Relaxed structures: Sc3S2

In Sc3S2, every Sc atom was replaced by Y, In or Lu. Each began in the structure of Sc3S2, and the atoms and the lattice relaxed within its symmetry.

Sc3S2 (R-3m), relaxed in rev-vdW-DF2 (VASP):
{"group": "R-3m", "cell": {"a": 3.571, "c": 26.179}, "sites": [["S", "6c", 0, 0, 0.3923], ["Sc", "3a", 0, 0, 0], ["Sc", "6c", 0, 0, 0.2151]]}

Sc3S2 (R-3m), relaxed in BEEF-vdW (VASP):
{"group": "R-3m", "cell": {"a": 3.595, "c": 26.45}, "sites": [["S", "6c", 0, 0, 0.392], ["Sc", "3a", 0, 0, 0], ["Sc", "6c", 0, 0, 0.2146]]}

Sc3S2 (R-3m), relaxed in r2SCAN+SOC (our DFT code):
{"group": "R-3m", "cell": {"a": 3.593, "c": 26.288}, "sites": [["S", "6c", 0, 0, 0.3919], ["Sc", "3a", 0, 0, 0], ["Sc", "6c", 0, 0, 0.2156]]}

Y3S2 (R-3m), relaxed in PBEsol (our DFT code):
{"group": "R-3m", "cell": {"a": 3.792, "c": 28.03}, "sites": [["S", "6c", 0, 0, 0.3908], ["Y", "3a", 0, 0, 0], ["Y", "6c", 0, 0, 0.2177]]}

Y3S2 (R-3m), relaxed in rev-vdW-DF2 (VASP):
{"group": "R-3m", "cell": {"a": 3.808, "c": 28.323}, "sites": [["S", "6c", 0, 0, 0.3907], ["Y", "3a", 0, 0, 0], ["Y", "6c", 0, 0, 0.2167]]}

Y3S2 (R-3m), relaxed in r2SCAN+SOC (our DFT code):
{"group": "R-3m", "cell": {"a": 3.843, "c": 28.482}, "sites": [["S", "6c", 0, 0, 0.3901], ["Y", "3a", 0, 0, 0], ["Y", "6c", 0, 0, 0.2171]]}

Y3S2 (R-3m), relaxed in HSE06 (our DFT code):
{"group": "R-3m", "cell": {"a": 3.834, "c": 28.37}, "sites": [["S", "6c", 0, 0, 0.39], ["Y", "3a", 0, 0, 0], ["Y", "6c", 0, 0, 0.2172]]}

In3S2 (R-3m), relaxed in r2SCAN (our DFT code):
{"group": "R-3m", "cell": {"a": 3.905, "c": 28.197}, "sites": [["In", "3a", 0, 0, 0], ["In", "6c", 0, 0, 0.2059], ["S", "6c", 0, 0, 0.41]]}

In3S2 (R-3m), relaxed in PBEsol (our DFT code):
{"group": "R-3m", "cell": {"a": 3.893, "c": 27.188}, "sites": [["In", "3a", 0, 0, 0], ["In", "6c", 0, 0, 0.2065], ["S", "6c", 0, 0, 0.4069]]}

In3S2 (R-3m), relaxed in rev-vdW-DF2 (VASP):
{"group": "R-3m", "cell": {"a": 3.948, "c": 27.659}, "sites": [["In", "3a", 0, 0, 0], ["In", "6c", 0, 0, 0.2066], ["S", "6c", 0, 0, 0.4077]]}

In3S2 (R-3m), relaxed in r2SCAN+SOC (our DFT code):
{"group": "R-3m", "cell": {"a": 3.904, "c": 28.188}, "sites": [["In", "3a", 0, 0, 0], ["In", "6c", 0, 0, 0.2059], ["S", "6c", 0, 0, 0.41]]}

In3S2 (R-3m), relaxed in HSE06 (our DFT code):
{"group": "R-3m", "cell": {"a": 3.898, "c": 28.377}, "sites": [["In", "3a", 0, 0, 0], ["In", "6c", 0, 0, 0.2061], ["S", "6c", 0, 0, 0.4105]]}

Lu3S2 (R-3m), relaxed in PBEsol (our DFT code):
{"group": "R-3m", "cell": {"a": 3.657, "c": 27.436}, "sites": [["Lu", "3a", 0, 0, 0], ["Lu", "6c", 0, 0, 0.215], ["S", "6c", 0, 0, 0.391]]}

Lu3S2 (R-3m), relaxed in rev-vdW-DF2 (VASP):
{"group": "R-3m", "cell": {"a": 3.679, "c": 27.811}, "sites": [["Lu", "3a", 0, 0, 0], ["Lu", "6c", 0, 0, 0.214], ["S", "6c", 0, 0, 0.3908]]}

Lu3S2 (R-3m), relaxed in BEEF-vdW (VASP):
{"group": "R-3m", "cell": {"a": 3.714, "c": 28.299}, "sites": [["Lu", "3a", 0, 0, 0], ["Lu", "6c", 0, 0, 0.2133], ["S", "6c", 0, 0, 0.3901]]}

Lu3S2 (R-3m), relaxed in r2SCAN+SOC (our DFT code):
{"group": "R-3m", "cell": {"a": 3.697, "c": 27.763}, "sites": [["Lu", "3a", 0, 0, 0], ["Lu", "6c", 0, 0, 0.2145], ["S", "6c", 0, 0, 0.3904]]}

Lu3S2 (R-3m), relaxed in HSE06 (our DFT code):
{"group": "R-3m", "cell": {"a": 3.721, "c": 27.972}, "sites": [["Lu", "3a", 0, 0, 0], ["Lu", "6c", 0, 0, 0.2147], ["S", "6c", 0, 0, 0.39]]}

In3S2 (R-3m), held on the lattice of Sc3S2, relaxed in r2SCAN (our DFT code):
{"group": "R-3m", "cell": {"a": 3.593, "c": 26.29}, "sites": [["In", "3a", 0, 0, 0], ["In", "6c", 0, 0, 0.2053], ["S", "6c", 0, 0, 0.4001]]}

In3S2 (R-3m), held on the lattice of Sc3S2, relaxed in PBEsol (our DFT code):
{"group": "R-3m", "cell": {"a": 3.552, "c": 25.907}, "sites": [["In", "3a", 0, 0, 0], ["In", "6c", 0, 0, 0.2053], ["S", "6c", 0, 0, 0.3981]]}

In3S2 (R-3m), held on the lattice of Sc3S2, relaxed in rev-vdW-DF2 (VASP):
{"group": "R-3m", "cell": {"a": 3.571, "c": 26.18}, "sites": [["In", "3a", 0, 0, 0], ["In", "6c", 0, 0, 0.2052], ["S", "6c", 0, 0, 0.3991]]}

In3S2 (R-3m), held on the lattice of Sc3S2, relaxed in r2SCAN+SOC (our DFT code):
{"group": "R-3m", "cell": {"a": 3.593, "c": 26.29}, "sites": [["In", "3a", 0, 0, 0], ["In", "6c", 0, 0, 0.2052], ["S", "6c", 0, 0, 0.4002]]}

In3S2 (R-3m), held on the lattice of Sc3S2, relaxed in HSE06 (our DFT code):
{"group": "R-3m", "cell": {"a": 3.578, "c": 26.259}, "sites": [["In", "3a", 0, 0, 0], ["In", "6c", 0, 0, 0.2053], ["S", "6c", 0, 0, 0.4024]]}
